Relaxed structures: Ta2RuNiSn2

In Ta2RuNiSn2, a fraction x of the Ni atoms was replaced by Pd. Every composition used one cell of 12 atoms with 2 of these sites, and the atoms and the lattice relaxed.

Ta2RuNiSn2 (I-42d), relaxed in HSE06:
{"group": "I-42d", "cell": {"a": 6.058, "c": 12.078}, "sites": [["Ni", "4a", 0, 0, 0], ["Ru", "4b", 0, 0, 0.5], ["Sn", "8d", 0.2373, 0.25, 0.125], ["Ta", "8d", 0.2459, 0.75, 0.625]]}

Ta2RuNiSn2 (I-42d), relaxed in PBEsol:
{"group": "I-42d", "cell": {"a": 6.046, "c": 12.047}, "sites": [["Ni", "4a", 0, 0, 0], ["Ru", "4b", 0, 0, 0.5], ["Sn", "8d", 0.2381, 0.25, 0.125], ["Ta", "8d", 0.2482, 0.75, 0.625]]}

Ta2RuNiSn2 (I-42d), relaxed in r2SCAN+rVV10:
{"group": "I-42d", "cell": {"a": 6.06, "c": 12.076}, "sites": [["Ni", "4a", 0, 0, 0], ["Ru", "4b", 0, 0, 0.5], ["Sn", "8d", 0.2379, 0.25, 0.125], ["Ta", "8d", 0.248, 0.75, 0.625]]}

Ta2RuNiSn2 (I-42d), relaxed in HSE12s:
{"group": "I-42d", "cell": {"a": 6.048, "c": 12.056}, "sites": [["Ni", "4a", 0, 0, 0], ["Ru", "4b", 0, 0, 0.5], ["Sn", "8d", 0.2366, 0.25, 0.125], ["Ta", "8d", 0.2452, 0.75, 0.625]]}

Ta4Ru2NiPdSn4 (I-4), relaxed in PBEsol:
{"group": "I-4", "cell": {"a": 6.099, "c": 12.188}, "sites": [["Ni", "2a", 0, 0, 0], ["Pd", "2c", 0, 0.5, 0.25], ["Ru", "2b", 0, 0, 0.5], ["Ru", "2d", 0, 0.5, 0.75], ["Sn", "8g", 0.2431, 0.2441, 0.1221], ["Ta", "8g", 0.2438, 0.7466, 0.6232]]}

Ta4Ru2NiPdSn4 (I-4), relaxed in r2SCAN:
{"group": "I-4", "cell": {"a": 6.131, "c": 12.255}, "sites": [["Ni", "2a", 0, 0, 0], ["Pd", "2c", 0, 0.5, 0.25], ["Ru", "2b", 0, 0, 0.5], ["Ru", "2d", 0, 0.5, 0.75], ["Sn", "8g", 0.2428, 0.2441, 0.1221], ["Ta", "8g", 0.2431, 0.7467, 0.6233]]}

Ta4Ru2NiPdSn4 (I-4), relaxed in r2SCAN+rVV10:
{"group": "I-4", "cell": {"a": 6.113, "c": 12.219}, "sites": [["Ni", "2a", 0, 0, 0], ["Pd", "2c", 0, 0.5, 0.25], ["Ru", "2b", 0, 0, 0.5], ["Ru", "2d", 0, 0.5, 0.75], ["Sn", "8g", 0.2428, 0.2442, 0.1222], ["Ta", "8g", 0.2435, 0.7466, 0.6232]]}

Ta4Ru2NiPdSn4 (I-4), relaxed in HSE12s:
{"group": "I-4", "cell": {"a": 6.102, "c": 12.195}, "sites": [["Ni", "2a", 0, 0, 0], ["Pd", "2c", 0, 0.5, 0.25], ["Ru", "2b", 0, 0, 0.5], ["Ru", "2d", 0, 0.5, 0.75], ["Sn", "8g", 0.2418, 0.2437, 0.1219], ["Ta", "8g", 0.241, 0.7473, 0.6236]]}

Ta2RuPdSn2 (I-42d), relaxed in PBEsol:
{"group": "I-42d", "cell": {"a": 6.16, "c": 12.283}, "sites": [["Pd", "4a", 0, 0, 0], ["Ru", "4b", 0, 0, 0.5], ["Sn", "8d", 0.2488, 0.25, 0.125], ["Ta", "8d", 0.2397, 0.75, 0.625]]}

Ta2RuPdSn2 (I-42d), relaxed in r2SCAN:
{"group": "I-42d", "cell": {"a": 6.193, "c": 12.35}, "sites": [["Pd", "4a", 0, 0, 0], ["Ru", "4b", 0, 0, 0.5], ["Sn", "8d", 0.2485, 0.25, 0.125], ["Ta", "8d", 0.2388, 0.75, 0.625]]}

Ta2RuPdSn2 (I-42d), relaxed in r2SCAN+rVV10:
{"group": "I-42d", "cell": {"a": 6.175, "c": 12.317}, "sites": [["Pd", "4a", 0, 0, 0], ["Ru", "4b", 0, 0, 0.5], ["Sn", "8d", 0.2485, 0.25, 0.125], ["Ta", "8d", 0.2393, 0.75, 0.625]]}
